Relaxed structures: LiMoSO

Hydrostatic pressure was applied to LiMoSO. The atoms and the lattice relaxed at each pressure.

LiMoSO (R3m), at 5 GPa, relaxed in PBEsol (VASP):
{"group": "R3m", "cell": {"a": 2.939, "c": 18.018}, "sites": [["Li", "3a", 0, 0, 0.5231], ["Mo", "3a", 0, 0, 0.9882], ["O", "3a", 0, 0, 0.2433], ["S", "3a", 0, 0, 0.7454]]}

LiMoSO (R3m), at 10 GPa, relaxed in PBEsol (VASP):
{"group": "R3m", "cell": {"a": 2.91, "c": 17.721}, "sites": [["Li", "3a", 0, 0, 0.522], ["Mo", "3a", 0, 0, 0.9882], ["O", "3a", 0, 0, 0.2424], ["S", "3a", 0, 0, 0.7474]]}

LiMoSO (R3m), at 15 GPa, relaxed in PBEsol (VASP):
{"group": "R3m", "cell": {"a": 2.886, "c": 17.48}, "sites": [["Li", "3a", 0, 0, 0.4786], ["Mo", "3a", 0, 0, 0.0118], ["O", "3a", 0, 0, 0.7585], ["S", "3a", 0, 0, 0.2511]]}
